Computed properties of TaWRe2P4 (Amm2)

TaWRe2P4 was derived from TaWMo2P4 (Amm2; itself made from MoP by substitution) by replacing Mo by Re.

Method
We optimised the atoms and lattice with plane-wave r2SCAN in VASP, keeping the symmetry. For comparison we relaxed it with PBEsol (GPAW), the machine-learned potential PET-OMat-S and AM05 (VASP).

Computing times, on virtual CPUs of a shared Intel Xeon server
Method | k-points | One run
r2SCAN (VASP) | 11×6×6 | not given
r2SCAN (GPAW) | 11×6×6 | 5 min on 8 CPUs
PBEsol (GPAW) | 11×6×6 | 3.3 min on 4 CPUs
AM05 (VASP) | 11×6×6 | not given
revTPSS (VASP) | 11×6×6 | not given
PET-OMat-S | n/a | under 1 s on 1 CPU
One run is the wall time to compute the 8-atom cell from scratch, at fixed geometry with those k-points, plus any analysis of its bands, orbitals and charges, which differs between methods.

The formation energy's elemental references include orthorhombic P. The density of states is a broadened average over interpolated bands, and can be 20% or more from the value at the Fermi level itself.

Structure
The crystal is orthorhombic, Amm2 (No. 38), with a = 3.243 Å, b = 6.349 Å, c = 11.294 Å. Its sites are P 4d (0, 0.252, 0.3328), 4e (1/2, 0.245, 0.0842); Re 2b (1/2, 0, 0.7493), 2b (1/2, 0, 0.2503); Ta 2a (0, 0, 0.4995); W 2a (0, 0, 0.0002).

Properties
Method | Formation energy (eV/atom) | Volume per atom (Å³) | Bulk modulus (GPa) | Density of states at E_F (states/eV per atom)
r2SCAN | −0.420 | 14.54 | n/a | 0.43
PBEsol | −0.469 | 14.33 | n/a | 0.50
PET-OMat-S | −0.413 | 14.71 | 215 | n/a
AM05 | −0.467 | 14.21 | n/a | 0.49

It has no band gap in r2SCAN, and the states at the Fermi level are mainly Re d and W d.

Stability
At 0 K, PET-OMat-S finds no imaginary vibration in a supercell of 16 atoms.